Relaxed structures: Rb4NiO4

In Rb4NiO4, every Rb atom was replaced by Na, K or Cs. Each began in the structure of Rb4NiO4, and the atoms and the lattice relaxed within its symmetry.

Na4NiO4 (C2/m), spin-polarized, relaxed in PBEsol (VASP):
{"group": "C2/m", "cell": {"a": 7.698, "b": 5.677, "c": 5.479, "beta": 102.78}, "sites": [["Na", "4i", 0.1243, 0.5, 0.8646], ["Na", "4i", 0.1963, 0, 0.5791], ["Ni", "2a", 0, 0, 0], ["O", "8j", 0.1118, 0.2215, 0.2105]]}

K4NiO4 (C2/m), spin-polarized, relaxed in PBEsol (VASP):
{"group": "C2/m", "cell": {"a": 8.83, "b": 6.167, "c": 5.952, "beta": 105.08}, "sites": [["K", "4i", 0.1237, 0.5, 0.8548], ["K", "4i", 0.1887, 0, 0.5972], ["Ni", "2a", 0, 0, 0], ["O", "8j", 0.1044, 0.206, 0.1954]]}

Cs4NiO4 (C2/m), spin-polarized, relaxed in PBEsol (VASP):
{"group": "C2/m", "cell": {"a": 10.094, "b": 6.527, "c": 6.502, "beta": 109.15}, "sites": [["Cs", "4i", 0.1138, 0.5, 0.8375], ["Cs", "4i", 0.1901, 0, 0.5919], ["Ni", "2a", 0, 0, 0], ["O", "8j", 0.1067, 0.1958, 0.1744]]}

K4NiO4 (C2/m), held on the lattice of Rb4NiO4, spin-polarized, relaxed in r2SCAN (VASP):
{"group": "C2/m", "cell": {"a": 9.424, "b": 6.434, "c": 6.135, "beta": 105.4}, "sites": [["K", "4i", 0.1237, 0.5, 0.873], ["K", "4i", 0.1964, 0, 0.5806], ["Ni", "2a", 0, 0, 0], ["O", "8j", 0.1049, 0.2, 0.185]]}

K4NiO4 (C2/m), held on the lattice of Rb4NiO4, spin-polarized, relaxed in PBEsol (VASP):
{"group": "C2/m", "cell": {"a": 9.362, "b": 6.36, "c": 6.154, "beta": 106.08}, "sites": [["K", "4i", 0.1249, 0.5, 0.8727], ["K", "4i", 0.1965, 0, 0.581], ["Ni", "2a", 0, 0, 0], ["O", "8j", 0.106, 0.2015, 0.1859]]}
